Crystal record: In3Al2N2Sb3 (R3m)

In3Al2N2Sb3 was modelled from In3Al2N2P3 (R3m; itself made from InP by substitution) by replacing P by Sb.

How was it computed?
We optimised the atoms and lattice with plane-wave r2SCAN in our DFT code, keeping the symmetry. For comparison we relaxed it with PBEsol (our DFT code) and the machine-learned potential MACE-MPA-0.

Computing times, on virtual CPUs of a shared AMD EPYC server
Method | k-points | One run
r2SCAN (our DFT code) | 10×10×10 | 3.1 min on 2 CPUs
r2SCAN (VASP) | 10×10×10 | not given
PBEsol (our DFT code) | 10×10×10 | 2.9 min on 1 CPU
TPSS (VASP) | 10×10×10 | not given
TM (VASP) | 10×10×10 | not given
HSE12s (our DFT code) | 6×6×6 | 63 s on 8 CPUs
HSE06 (our DFT code) | 10×10×10 | 2.4 min on 16 CPUs
MACE-MPA-0 | n/a | under 1 s on 1 CPU
One run is the wall time to compute the 10-atom cell from scratch, at fixed geometry with those k-points, plus any analysis of its bands, orbitals and charges, which differs between methods.

Where are the atoms?
The crystal is trigonal (R3m). Its primitive cell in extended XYZ format, in Å:
10
Lattice="3.5273 -2.0365 0 0 -4.073 0 -1.1758 2.0365 -16.8837" pbc="T T T"
N 1.176 -2.036 -10.745
N 0 0 -8.051
Al 1.176 -2.036 -12.595
Al 1.176 -2.036 -3.642
Sb 2.352 -4.073 -13.722
Sb 2.352 -4.073 -4.684
Sb 1.176 -2.036 -0.984
In 2.352 -4.073 -16.477
In 0 0 -10.193
In 2.352 -4.073 -7.546

What is known of its stability?
At 0 K, MACE-MPA-0 finds no imaginary vibration in a supercell of 40 atoms. In r2SCAN it is unstable against its elements.

What does the calculation predict?
Method | Formation energy (eV/atom) | Volume per atom (Å³) | Bulk modulus (GPa)
r2SCAN | 0.027 | 24.26 | n/a
PBEsol | 0.134 | 23.90 | n/a
MACE-MPA-0 | 0.089 | 24.85 | 56

It has no band gap in r2SCAN. It has none in HSE06 either.